Crystal record: Ru2NiAl2 (I4mm)

The starting structure is that of Ru2Al3 (I4/mmm), with 1/3 of the Al replaced by Ni in one ordered arrangement.

Structure relaxed by r2SCAN in the program VASP. Also run on that structure: the hybrid HSE06 (VASP). Relaxed separately: PBEsol (VASP) and the machine-learned potential PET-OMat-S.

Computing times, on virtual CPUs of a shared Intel Xeon server
Method | k-points | One run
r2SCAN (VASP) | 12×12×12 | not given
PBEsol (VASP) | 12×12×12 | not given
LAK (VASP) | 12×12×12 | not given
HSE06 (VASP) | 10×10×10 | not given
PET-OMat-S | n/a | under 1 s on 1 CPU
PBEsol+DMFT (w2dynamics) | 14×14×14 | 14 min on 8 CPUs
One run is the wall time to compute the 5-atom cell from scratch, at fixed geometry with those k-points, plus any analysis of its bands, orbitals and charges, which differs between methods. HSE06 (VASP) takes its exact exchange from every second k-point along each axis. DMFT's k-points and times are for primitive cells, which can have fewer atoms, and one run covers its bands and all the iterations of its loop.

The properties listed below are for a state with no moment on Ni. HSE06 tends to make a metal's bands too wide and its moments too large, so a GGA is often nearer to measurement. The density of states is a broadened average over interpolated bands, and can be 20% or more from the value at the Fermi level itself. The k-mesh alone can make changes of about 3% in the density of states, so its trend here is hardly resolved.

Method | Formation energy (eV/atom) | Volume per atom (Å³) | Bulk modulus (GPa) | Density of states at E_F (states/eV per atom)
r2SCAN | −0.463 | 12.79 | n/a | 0.98
HSE06 | n/a | n/a | n/a | 0.50
PBEsol | −0.406 | 12.70 | n/a | 1.09
PET-OMat-S | −0.425 | 13.09 | 192 | n/a

It has no band gap in r2SCAN, and the states at the Fermi level are mainly Ru d and Ni d. It has none in HSE06 either. Dynamical mean-field theory (PBEsol+DMFT in w2dynamics; U = 8.5 eV and J = 0.93 eV on Ni d; U = 4.7 eV and J = 0.62 eV on Ru d) describes the paramagnet at 600 K. Such results depend on U and J. The paramagnet is a Fermi liquid. It has a mass enhancement of 1.4 and no large unscreened d moment.

At 0 K, PET-OMat-S finds it unstable, with imaginary vibration in a supercell of 80 atoms (down to 49i cm⁻¹).

The crystal is tetragonal (I4mm). Its primitive cell in fractional coordinates:
a, b, c = 2.955, 2.955, 7.615 Å; α, β, γ = 101.19°, 78.81°, 90°
Al 0.9983 0.0017 0.0035
Al 0.7979 0.2021 0.4043
Ni 0.2044 0.7956 0.5911
Ru 0.6023 0.3977 0.7955
Ru 0.3972 0.6028 0.2056